Relaxed structures: Sn4SSe7

In Sn4SSe7, one Se atom in 21 (site 5 of 7) was replaced by As, Sb or I. All runs used one cell of 36 atoms, in which the atoms and the lattice relaxed.

Sn4SSe7 (P3m1), relaxed in PBE+D3(BJ) (VASP):
{"group": "P3m1", "cell": {"a": 3.819, "c": 23.911}, "sites": [["S", "1b", "1/3", "2/3", 0.8148], ["Se", "1b", "1/3", "2/3", 0.0636], ["Se", "1b", "1/3", "2/3", 0.3161], ["Se", "1b", "1/3", "2/3", 0.5688], ["Se", "1c", "2/3", "1/3", 0.1821], ["Se", "1c", "2/3", "1/3", 0.4348], ["Se", "1c", "2/3", "1/3", 0.688], ["Se", "1c", "2/3", "1/3", 0.9297], ["Sn", "1a", 0, 0, 0.2491], ["Sn", "1a", 0, 0, 0.5018], ["Sn", "1a", 0, 0, 0.7547], ["Sn", "1a", 0, 0, 0.9965]]}

As substituting for Se (site 5 of 7) in Sn4SSe7 (P3m1), 1 in 21, spin-polarized, relaxed in PBE+D3(BJ) (VASP):
{"group": "P31m", "cell": {"a": 6.666, "c": 23.074}, "sites": [["As", "1a", 0, 0, 0.6823], ["S", "3c", 0, 0.658, 0.8126], ["Se", "1a", 0, 0, 0.1813], ["Se", "1a", 0, 0, 0.439], ["Se", "1a", 0, 0, 0.9237], ["Se", "2b", "1/3", "2/3", 0.1812], ["Se", "2b", "1/3", "2/3", 0.44], ["Se", "2b", "1/3", "2/3", 0.6818], ["Se", "2b", "1/3", "2/3", 0.9239], ["Se", "3c", 0, 0.6662, 0.3194], ["Se", "3c", 0, 0.6668, 0.0619], ["Se", "3c", 0, 0.6706, 0.5784], ["Sn", "3c", 0, 0.3316, 0.5087], ["Sn", "3c", 0, 0.3329, 0.7497], ["Sn", "3c", 0, 0.333, 0.9926], ["Sn", "3c", 0, 0.3337, 0.2502]]}

Sb substituting for Se (site 5 of 7) in Sn4SSe7 (P3m1), 1 in 21, relaxed in PBE+D3(BJ) (VASP):
{"group": "P31m", "cell": {"a": 6.679, "c": 23.282}, "sites": [["S", "3c", 0, 0.6623, 0.8133], ["Sb", "1a", 0, 0, 0.6708], ["Se", "1a", 0, 0, 0.1818], ["Se", "1a", 0, 0, 0.4384], ["Se", "1a", 0, 0, 0.9266], ["Se", "2b", "1/3", "2/3", 0.1818], ["Se", "2b", "1/3", "2/3", 0.4386], ["Se", "2b", "1/3", "2/3", 0.6831], ["Se", "2b", "1/3", "2/3", 0.9265], ["Se", "3c", 0, 0.6665, 0.3186], ["Se", "3c", 0, 0.6667, 0.063], ["Se", "3c", 0, 0.6689, 0.5767], ["Sn", "3c", 0, 0.331, 0.5065], ["Sn", "3c", 0, 0.3332, 0.9945], ["Sn", "3c", 0, 0.3335, 0.2501], ["Sn", "3c", 0, 0.3406, 0.7515]]}

I substituting for Se (site 5 of 7) in Sn4SSe7 (P3m1), 1 in 21, spin-polarized, relaxed in PBE+D3(BJ) (VASP):
{"group": "P31m", "cell": {"a": 6.649, "c": 24.215}, "sites": [["I", "1a", 0, 0, 0.68], ["S", "3c", 0, 0.681, 0.8199], ["Se", "1a", 0, 0, 0.1818], ["Se", "1a", 0, 0, 0.4298], ["Se", "1a", 0, 0, 0.9344], ["Se", "2b", "1/3", "2/3", 0.1818], ["Se", "2b", "1/3", "2/3", 0.4294], ["Se", "2b", "1/3", "2/3", 0.6935], ["Se", "2b", "1/3", "2/3", 0.9335], ["Se", "3c", 0, 0.6642, 0.5615], ["Se", "3c", 0, 0.6663, 0.0656], ["Se", "3c", 0, 0.6669, 0.3136], ["Sn", "3c", 0, 0.3333, 0.2477], ["Sn", "3c", 0, 0.3334, 0.4953], ["Sn", "3c", 0, 0.3336, 0.9998], ["Sn", "3c", 0, 0.3525, 0.7625]]}
